Relaxed structures: Na2TaBiO6

In Na2TaBiO6, every O atom was replaced by S or Se. Each began in the structure of Na2TaBiO6, and the atoms and the lattice relaxed within its symmetry.

Na2TaBiO6 (R3), relaxed in PBEsol (VASP):
{"group": "R3", "cell": {"a": 5.592, "c": 13.839}, "sites": [["Bi", "3a", 0, 0, 0.2625], ["Na", "3a", 0, 0, 0.004], ["Na", "3a", 0, 0, 0.5074], ["O", "9b", 0.0139, 0.5921, 0.5129], ["O", "9b", 0.0868, 0.3415, 0.3506], ["Ta", "3a", 0, 0, 0.7625]]}

Na2TaBiS6 (R-3), unstable to distortion according to a learned potential, relaxed in r2SCAN (VASP):
{"group": "R-3", "cell": {"a": 6.872, "c": 16.946}, "sites": [["Bi", "3b", 0, 0, 0.5], ["Na", "6c", 0, 0, 0.2051], ["S", "18f", 0.0199, 0.3884, 0.7444], ["Ta", "3a", 0, 0, 0]]}
